Al3PN4 (P3m1)

This crystal was built from Al3BN4 (P3m1; itself made from AlN by substitution) by replacing B by P.

How was it computed?
PBE: plane-wave DFT (VASP), gave the structure
PET-MAD-S 1.6: machine-learned potential, relaxed for itself

Computing times, on virtual CPUs of a shared server
Method | k-points | One run
PBE (VASP) | 12×12×2 | 3.4 min on 2 CPUs
PET-MAD-S 1.6 | n/a | under 1 s on 1 CPU
One run is the wall time to compute the 16-atom cell from scratch, at fixed geometry with those k-points, plus any analysis of its bands, orbitals and charges, which differs between methods.

A machine-learned potential finds that this structure, once disturbed, distorts and gains at least 152 meV per atom. The density of states is a broadened average over interpolated bands, and can be 20% or more from the value at the Fermi level itself. The orbitals' densities at the program's own Fermi level add up to more than the PBE density of states. Two such values in three are over 10% too low, and some by half. The formation energy's elemental references include orthorhombic P.

Where are the atoms?
data_Al3PN4
_symmetry_space_group_name_H-M 'P3m1'
_symmetry_Int_Tables_number 156
_cell_length_a 3.246
_cell_length_b 3.246
_cell_length_c 19.154
_cell_angle_alpha 90
_cell_angle_beta 90
_cell_angle_gamma 120
loop_
_atom_site_label
_atom_site_fract_x
_atom_site_fract_y
_atom_site_fract_z
P1 0.3333 0.6667 0.1202
P2 0 0 0.7491
N1 0.3333 0.6667 0.2132
N2 0 0 0.1077
N3 0.3333 0.6667 0.4704
N4 0 0 0.3405
N5 0.3333 0.6667 0.7342
N6 0 0 0.5996
N7 0.3333 0.6667 0.9698
N8 0 0 0.8414
Al1 0 0 0.241
Al2 0.3333 0.6667 0.3707
Al3 0 0 0.4993
Al4 0.3333 0.6667 0.6291
Al5 0.3333 0.6667 0.8707
Al6 0 0 0.003

What does the calculation predict?
Property | PBE | PET-MAD-S 1.6
Formation energy (eV/atom) | −0.708 | −0.939
Volume per atom (Å³) | 10.92 | 10.55
Density of states within 0.4 eV of E_F (states/eV per atom) | 0.12 | n/a

It has no band gap in PBE.

What is known of its stability?
At 0 K, PET-MAD-S 1.6 finds it unstable, with imaginary vibration at the zone centre (down to 363i cm⁻¹).